Relaxed structures: In8As7Sb

In In8As7Sb, one As atom in 14 (site 3 of 3) was replaced by Si or P. All runs used one cell of 32 atoms, in which the atoms and the lattice relaxed.

Si substituting for As (site 3 of 3) in In8As7Sb (R3), 1 in 14, relaxed in r2SCAN:
{"group": "R3", "cell": {"a": 10.695, "c": 25.807}, "sites": [["As", "3a", 0, 0, 0.4315], ["As", "9b", 0.0139, 0.2559, 0.6901], ["As", "9b", 0.0165, 0.2552, 0.1901], ["As", "9b", 0.0998, 0.69, 0.4769], ["As", "9b", 0.1008, 0.6919, 0.9761], ["In", "3a", 0, 0, 0.1702], ["In", "3a", 0, 0, 0.3294], ["In", "3a", 0, 0, 0.6753], ["In", "3a", 0, 0, 0.8343], ["In", "9b", 0.0383, 0.2643, 0.9428], ["In", "9b", 0.0413, 0.2717, 0.4441], ["In", "9b", 0.094, 0.7171, 0.7224], ["In", "9b", 0.0954, 0.7157, 0.2228], ["Sb", "3a", 0, 0, 0.0597], ["Sb", "3a", 0, 0, 0.5672], ["Si", "3a", 0, 0, 0.9369]]}

Si substituting for As (site 3 of 3) in In8As7Sb (R3), 1 in 14, relaxed in PBEsol:
{"group": "R3", "cell": {"a": 10.615, "c": 25.63}, "sites": [["As", "3a", 0, 0, 0.4337], ["As", "9b", 0.0062, 0.2524, 0.689], ["As", "9b", 0.0105, 0.2524, 0.1894], ["As", "9b", 0.0975, 0.6852, 0.4776], ["As", "9b", 0.0986, 0.6884, 0.9768], ["In", "3a", 0, 0, 0.1691], ["In", "3a", 0, 0, 0.3306], ["In", "3a", 0, 0, 0.6742], ["In", "3a", 0, 0, 0.8358], ["In", "9b", 0.0398, 0.265, 0.9429], ["In", "9b", 0.044, 0.2727, 0.4445], ["In", "9b", 0.0969, 0.7225, 0.7221], ["In", "9b", 0.097, 0.7195, 0.2226], ["Sb", "3a", 0, 0, 0.0575], ["Sb", "3a", 0, 0, 0.5649], ["Si", "3a", 0, 0, 0.9395]]}

P substituting for As (site 3 of 3) in In8As7Sb (R3), 1 in 14, relaxed in r2SCAN:
{"group": "R3", "cell": {"a": 10.651, "c": 26.017}, "sites": [["As", "3a", 0, 0, 0.4298], ["As", "9b", 0.0144, 0.2568, 0.1912], ["As", "9b", 0.0172, 0.2584, 0.6901], ["As", "9b", 0.0985, 0.6914, 0.976], ["As", "9b", 0.0996, 0.6919, 0.4763], ["In", "3a", 0, 0, 0.1741], ["In", "3a", 0, 0, 0.3289], ["In", "3a", 0, 0, 0.6733], ["In", "3a", 0, 0, 0.8306], ["In", "9b", 0.0388, 0.2707, 0.4438], ["In", "9b", 0.0395, 0.2633, 0.9438], ["In", "9b", 0.0944, 0.7148, 0.723], ["In", "9b", 0.0959, 0.7159, 0.2227], ["P", "3a", 0, 0, 0.9286], ["Sb", "3a", 0, 0, 0.0674], ["Sb", "3a", 0, 0, 0.5667]]}

P substituting for As (site 3 of 3) in In8As7Sb (R3), 1 in 14, relaxed in PBEsol:
{"group": "R3", "cell": {"a": 10.575, "c": 25.823}, "sites": [["As", "3a", 0, 0, 0.4318], ["As", "9b", 0.0073, 0.2533, 0.1906], ["As", "9b", 0.0102, 0.2551, 0.6893], ["As", "9b", 0.0963, 0.6871, 0.9768], ["As", "9b", 0.0976, 0.6881, 0.477], ["In", "3a", 0, 0, 0.1729], ["In", "3a", 0, 0, 0.33], ["In", "3a", 0, 0, 0.6719], ["In", "3a", 0, 0, 0.8316], ["In", "9b", 0.0405, 0.2714, 0.4442], ["In", "9b", 0.0417, 0.2636, 0.9443], ["In", "9b", 0.0966, 0.7196, 0.7228], ["In", "9b", 0.098, 0.7206, 0.2224], ["P", "3a", 0, 0, 0.9304], ["Sb", "3a", 0, 0, 0.0651], ["Sb", "3a", 0, 0, 0.5642]]}
